Relaxed structures: YVS4

Hydrostatic pressure was applied to YVS4. The atoms and the lattice relaxed at each pressure.

YVS4 (P-1), relaxed in rVV10 (our DFT code):
{"group": "P-1", "cell": {"a": 6.593, "b": 6.744, "c": 6.748, "alpha": 86.16, "beta": 80.69, "gamma": 89.64}, "sites": [["S", "2i", 0.0796, 0.7313, 0.0339], ["S", "2i", 0.1137, 0.7739, 0.5242], ["S", "2i", 0.4027, 0.1025, 0.7821], ["S", "2i", 0.4391, 0.3884, 0.2582], ["V", "2i", 0.2999, 0.8006, 0.7624], ["Y", "2i", 0.2052, 0.069, 0.2012]]}

YVS4 (P-1), relaxed in r2SCAN+D3(BJ) (our DFT code):
{"group": "P-1", "cell": {"a": 6.528, "b": 6.689, "c": 6.78, "alpha": 86.18, "beta": 89.73, "gamma": 80.96}, "sites": [["S", "2i", 0.0798, 0.0323, 0.735], ["S", "2i", 0.113, 0.5246, 0.7769], ["S", "2i", 0.4023, 0.7821, 0.0993], ["S", "2i", 0.4402, 0.2565, 0.3832], ["V", "2i", 0.2997, 0.7623, 0.8024], ["Y", "2i", 0.205, 0.2012, 0.0672]]}

YVS4 (P-1), relaxed in LDA+U (VASP):
{"group": "P-1", "cell": {"a": 6.422, "b": 6.533, "c": 6.614, "alpha": 86.31, "beta": 89.62, "gamma": 80.63}, "sites": [["S", "2i", 0.0767, 0.0348, 0.7301], ["S", "2i", 0.1087, 0.5182, 0.7684], ["S", "2i", 0.4028, 0.7802, 0.1035], ["S", "2i", 0.4351, 0.2528, 0.3925], ["V", "2i", 0.301, 0.7585, 0.7985], ["Y", "2i", 0.2035, 0.2022, 0.0674]]}

YVS4 (P-1), relaxed in BEEF-vdW (VASP):
{"group": "P-1", "cell": {"a": 6.6, "b": 6.862, "c": 7.177, "alpha": 92.66, "beta": 91.04, "gamma": 99.36}, "sites": [["S", "2i", 0.0736, 0.9729, 0.7481], ["S", "2i", 0.1159, 0.4734, 0.7954], ["S", "2i", 0.4071, 0.2098, 0.0951], ["S", "2i", 0.4448, 0.7397, 0.3622], ["V", "2i", 0.2982, 0.2363, 0.8137], ["Y", "2i", 0.2042, 0.8002, 0.0633]]}

YVS4 (P-1), relaxed in r2SCAN+D3(BJ)-ATM+SOC (our DFT code):
{"group": "P-1", "cell": {"a": 6.537, "b": 6.71, "c": 6.818, "alpha": 86.26, "beta": 89.79, "gamma": 80.89}, "sites": [["S", "2i", 0.0796, 0.0318, 0.7365], ["S", "2i", 0.1142, 0.5251, 0.7794], ["S", "2i", 0.4029, 0.7832, 0.0988], ["S", "2i", 0.4402, 0.2566, 0.381], ["V", "2i", 0.2999, 0.7627, 0.8037], ["Y", "2i", 0.2047, 0.2009, 0.067]]}

YVS4 (P-1), relaxed in LDA (CP2K):
{"group": "P-1", "cell": {"a": 6.352, "b": 6.474, "c": 6.575, "alpha": 86.08, "beta": 89.93, "gamma": 81.2}, "sites": [["S", "2i", 0.0762, 0.0358, 0.727], ["S", "2i", 0.1034, 0.5188, 0.763], ["S", "2i", 0.4003, 0.7773, 0.105], ["S", "2i", 0.4379, 0.2506, 0.3927], ["V", "2i", 0.2983, 0.7591, 0.7988], ["Y", "2i", 0.2048, 0.2033, 0.065]]}

YVS4 (P-1), at 1 GPa, relaxed in HSE06+D3 (VASP):
{"group": "P-1", "cell": {"a": 6.461, "b": 6.608, "c": 6.744, "alpha": 86.56, "beta": 89.95, "gamma": 81.3}, "sites": [["S", "2i", 0.0785, 0.0309, 0.7338], ["S", "2i", 0.1093, 0.522, 0.7728], ["S", "2i", 0.3997, 0.7813, 0.0986], ["S", "2i", 0.4437, 0.2574, 0.3839], ["V", "2i", 0.2976, 0.7609, 0.8015], ["Y", "2i", 0.2056, 0.2033, 0.0661]]}

YVS4 (P-1), at 1 GPa, relaxed in rVV10 (our DFT code):
{"group": "P-1", "cell": {"a": 6.544, "b": 6.623, "c": 6.65, "alpha": 85.76, "beta": 81.0, "gamma": 89.57}, "sites": [["S", "2i", 0.0792, 0.7266, 0.0365], ["S", "2i", 0.1071, 0.7636, 0.5224], ["S", "2i", 0.4002, 0.1046, 0.777], ["S", "2i", 0.44, 0.3959, 0.2573], ["V", "2i", 0.2979, 0.7963, 0.7606], ["Y", "2i", 0.2068, 0.0694, 0.2025]]}

YVS4 (P-1), at 1 GPa, relaxed in r2SCAN+D3(BJ) (our DFT code):
{"group": "P-1", "cell": {"a": 6.48, "b": 6.592, "c": 6.639, "alpha": 85.81, "beta": 89.65, "gamma": 81.26}, "sites": [["S", "2i", 0.0796, 0.0347, 0.7296], ["S", "2i", 0.1066, 0.5226, 0.7661], ["S", "2i", 0.3998, 0.777, 0.1017], ["S", "2i", 0.4409, 0.2558, 0.3918], ["V", "2i", 0.2979, 0.7604, 0.7975], ["Y", "2i", 0.2064, 0.2026, 0.0679]]}

YVS4 (P-1), at 1 GPa, relaxed in BEEF-vdW (VASP):
{"group": "P-1", "cell": {"a": 6.543, "b": 6.741, "c": 6.922, "alpha": 93.55, "beta": 90.92, "gamma": 99.07}, "sites": [["S", "2i", 0.0728, 0.9675, 0.7385], ["S", "2i", 0.1087, 0.4746, 0.7805], ["S", "2i", 0.4046, 0.2165, 0.0982], ["S", "2i", 0.4457, 0.7438, 0.3766], ["V", "2i", 0.296, 0.2367, 0.8054], ["Y", "2i", 0.2055, 0.7992, 0.065]]}

YVS4 (P-1), at 1 GPa, relaxed in LDA (CP2K):
{"group": "P-1", "cell": {"a": 6.31, "b": 6.387, "c": 6.479, "alpha": 85.66, "beta": 89.87, "gamma": 81.39}, "sites": [["S", "2i", 0.0759, 0.0374, 0.723], ["S", "2i", 0.0968, 0.5174, 0.7538], ["S", "2i", 0.3983, 0.7718, 0.1073], ["S", "2i", 0.4386, 0.2488, 0.3988], ["V", "2i", 0.2969, 0.7563, 0.7956], ["Y", "2i", 0.206, 0.2045, 0.0647]]}

YVS4 (P-1), at 2 GPa, relaxed in HSE06+D3 (VASP):
{"group": "P-1", "cell": {"a": 6.419, "b": 6.521, "c": 6.614, "alpha": 86.18, "beta": 89.66, "gamma": 81.59}, "sites": [["S", "2i", 0.0794, 0.0331, 0.7289], ["S", "2i", 0.1047, 0.5203, 0.7635], ["S", "2i", 0.3972, 0.7768, 0.101], ["S", "2i", 0.4429, 0.2564, 0.3918], ["V", "2i", 0.2969, 0.7594, 0.7973], ["Y", "2i", 0.2066, 0.2046, 0.0667]]}

YVS4 (P-1), at 2 GPa, relaxed in rVV10 (our DFT code):
{"group": "P-1", "cell": {"a": 6.503, "b": 6.539, "c": 6.574, "alpha": 85.38, "beta": 81.18, "gamma": 89.46}, "sites": [["S", "2i", 0.0792, 0.7232, 0.0385], ["S", "2i", 0.1022, 0.7564, 0.5213], ["S", "2i", 0.3983, 0.1065, 0.7728], ["S", "2i", 0.4402, 0.4009, 0.2568], ["V", "2i", 0.2968, 0.7936, 0.759], ["Y", "2i", 0.2079, 0.0695, 0.2033]]}

YVS4 (P-1), at 2 GPa, relaxed in r2SCAN+D3(BJ) (our DFT code):
{"group": "P-1", "cell": {"a": 6.44, "b": 6.515, "c": 6.545, "alpha": 85.45, "beta": 89.54, "gamma": 81.45}, "sites": [["S", "2i", 0.0796, 0.0367, 0.7258], ["S", "2i", 0.1018, 0.5214, 0.7586], ["S", "2i", 0.3978, 0.7729, 0.1037], ["S", "2i", 0.441, 0.2553, 0.3974], ["V", "2i", 0.2968, 0.7588, 0.7944], ["Y", "2i", 0.2075, 0.2034, 0.0681]]}

YVS4 (P-1), at 2 GPa, relaxed in BEEF-vdW (VASP):
{"group": "P-1", "cell": {"a": 6.499, "b": 6.646, "c": 6.744, "alpha": 94.23, "beta": 90.51, "gamma": 98.9}, "sites": [["S", "2i", 0.074, 0.9636, 0.732], ["S", "2i", 0.1043, 0.4755, 0.7698], ["S", "2i", 0.4023, 0.2219, 0.1012], ["S", "2i", 0.4445, 0.746, 0.3871], ["V", "2i", 0.2956, 0.2376, 0.7999], ["Y", "2i", 0.2065, 0.7986, 0.0665]]}

YVS4 (P-1), at 2 GPa, relaxed in LDA (CP2K):
{"group": "P-1", "cell": {"a": 6.275, "b": 6.318, "c": 6.407, "alpha": 85.26, "beta": 89.79, "gamma": 81.34}, "sites": [["S", "2i", 0.076, 0.0388, 0.7201], ["S", "2i", 0.0923, 0.5166, 0.7471], ["S", "2i", 0.3972, 0.7669, 0.1095], ["S", "2i", 0.4385, 0.2469, 0.4034], ["V", "2i", 0.2966, 0.7536, 0.7936], ["Y", "2i", 0.2068, 0.205, 0.0645]]}

YVS4 (P-1), at 3 GPa, relaxed in HSE06+D3 (VASP):
{"group": "P-1", "cell": {"a": 6.382, "b": 6.45, "c": 6.518, "alpha": 85.82, "beta": 89.44, "gamma": 81.79}, "sites": [["S", "2i", 0.0802, 0.0348, 0.7251], ["S", "2i", 0.1008, 0.5191, 0.7565], ["S", "2i", 0.3952, 0.7729, 0.1032], ["S", "2i", 0.4422, 0.2555, 0.3975], ["V", "2i", 0.2964, 0.7579, 0.7944], ["Y", "2i", 0.2074, 0.2054, 0.067]]}

YVS4 (P-1), at 3 GPa, relaxed in rVV10 (our DFT code):
{"group": "P-1", "cell": {"a": 6.468, "b": 6.473, "c": 6.51, "alpha": 85.02, "beta": 81.28, "gamma": 89.34}, "sites": [["S", "2i", 0.0792, 0.7206, 0.0402], ["S", "2i", 0.0984, 0.7509, 0.5206], ["S", "2i", 0.3967, 0.1082, 0.7693], ["S", "2i", 0.4401, 0.4047, 0.2563], ["V", "2i", 0.296, "19/24", 0.7576], ["Y", "2i", 0.2088, 0.0694, 0.2037]]}

YVS4 (P-1), at 3 GPa, relaxed in r2SCAN+D3(BJ) (our DFT code):
{"group": "P-1", "cell": {"a": 6.405, "b": 6.452, "c": 6.472, "alpha": 85.12, "beta": 89.43, "gamma": 81.54}, "sites": [["S", "2i", 0.0797, 0.0384, 0.723], ["S", "2i", 0.0981, 0.5205, 0.7529], ["S", "2i", 0.3964, 0.7693, 0.1055], ["S", "2i", 0.4408, 0.2548, 0.4017], ["V", "2i", 0.296, 0.7573, 0.7923], ["Y", "2i", 0.2083, 0.204, 0.0682]]}

YVS4 (P-1), at 3 GPa, relaxed in LDA+U (VASP):
{"group": "P-1", "cell": {"a": 6.295, "b": 6.295, "c": 6.358, "alpha": 89.36, "beta": 84.87, "gamma": 80.69}, "sites": [["S", "2i", 0.0391, 0.0778, 0.7188], ["S", "2i", 0.2366, 0.6019, 0.8887], ["S", "2i", 0.2474, 0.4352, 0.4083], ["S", "2i", 0.4847, 0.909, 0.2568], ["V", "2i", 0.2513, 0.7007, 0.2089], ["Y", "2i", 0.2035, 0.2066, 0.0661]]}

YVS4 (P-1), at 3 GPa, relaxed in BEEF-vdW (VASP):
{"group": "P-1", "cell": {"a": 6.462, "b": 6.567, "c": 6.614, "alpha": 85.38, "beta": 89.94, "gamma": 81.25}, "sites": [["S", "2i", 0.0764, 0.0381, 0.7273], ["S", "2i", 0.1014, 0.523, 0.7616], ["S", "2i", 0.3998, 0.7741, 0.1041], ["S", "2i", 0.4418, 0.254, 0.3946], ["V", "2i", 0.2962, 0.7604, 0.7964], ["Y", "2i", 0.2071, 0.2022, 0.0673]]}

YVS4 (P-1), at 3 GPa, relaxed in r2SCAN+D3(BJ)-ATM+SOC (our DFT code):
{"group": "P-1", "cell": {"a": 6.413, "b": 6.466, "c": 6.489, "alpha": 85.21, "beta": 89.46, "gamma": 81.52}, "sites": [["S", "2i", 0.0796, 0.038, 0.7236], ["S", "2i", 0.0989, 0.5206, 0.7541], ["S", "2i", 0.3967, 0.7702, 0.1051], ["S", "2i", 0.4409, 0.255, 0.4007], ["V", "2i", 0.2962, 0.7576, 0.7927], ["Y", "2i", 0.2081, 0.2039, 0.0681]]}

YVS4 (P-1), at 3 GPa, relaxed in LDA (CP2K):
{"group": "P-1", "cell": {"a": 6.246, "b": 6.26, "c": 6.35, "alpha": 84.85, "beta": 89.67, "gamma": 81.1}, "sites": [["S", "2i", 0.0762, 0.0399, 0.7178], ["S", "2i", 0.089, 0.5162, 0.742], ["S", "2i", 0.3969, 0.7623, 0.1117], ["S", "2i", 0.4381, 0.2446, 0.4069], ["V", "2i", 0.297, 0.7506, 0.7924], ["Y", "2i", 0.2073, 0.2047, 0.0644]]}
